Relaxed structures: ThGeTe

In ThGeTe, every Te atom was replaced by S or Se. Each began in the structure of ThGeTe, and the atoms and the lattice relaxed within its symmetry.

ThGeTe (I4/mmm), relaxed in PBEsol (our DFT code):
{"group": "I4/mmm", "cell": {"a": 4.171, "c": 18.107}, "sites": [["Ge", "4c", 0, 0.5, 0], ["Te", "4e", 0, 0, 0.3105], ["Th", "4e", 0, 0, 0.1238]]}

ThGeTe (I4/mmm), relaxed in AM05 (VASP):
{"group": "I4/mmm", "cell": {"a": 4.166, "c": 18.128}, "sites": [["Ge", "4c", 0, 0.5, 0], ["Te", "4e", 0, 0, 0.3105], ["Th", "4e", 0, 0, 0.1236]]}

ThGeS (I4/mmm), relaxed in PBEsol (our DFT code):
{"group": "I4/mmm", "cell": {"a": 3.92, "c": 16.914}, "sites": [["Ge", "4c", 0, 0.5, 0], ["S", "4e", 0, 0, 0.3134], ["Th", "4e", 0, 0, 0.1411]]}

ThGeS (I4/mmm), relaxed in r2SCAN (our DFT code):
{"group": "I4/mmm", "cell": {"a": 3.968, "c": 17.156}, "sites": [["Ge", "4c", 0, 0.5, 0], ["S", "4e", 0, 0, 0.3122], ["Th", "4e", 0, 0, 0.1389]]}

ThGeSe (I4/mmm), relaxed in PBEsol (our DFT code):
{"group": "I4/mmm", "cell": {"a": 4.018, "c": 17.347}, "sites": [["Ge", "4c", 0, 0.5, 0], ["Se", "4e", 0, 0, 0.3122], ["Th", "4e", 0, 0, 0.1341]]}

ThGeSe (I4/mmm), relaxed in AM05 (VASP):
{"group": "I4/mmm", "cell": {"a": 4.016, "c": 17.354}, "sites": [["Ge", "4c", 0, 0.5, 0], ["Se", "4e", 0, 0, 0.3123], ["Th", "4e", 0, 0, 0.1338]]}

ThGeSe (I4/mmm), held on the lattice of ThGeTe, relaxed in PBEsol (our DFT code):
{"group": "I4/mmm", "cell": {"a": 4.171, "c": 18.107}, "sites": [["Ge", "4c", 0, 0.5, 0], ["Se", "4e", 0, 0, 0.3137], ["Th", "4e", 0, 0, 0.1317]]}
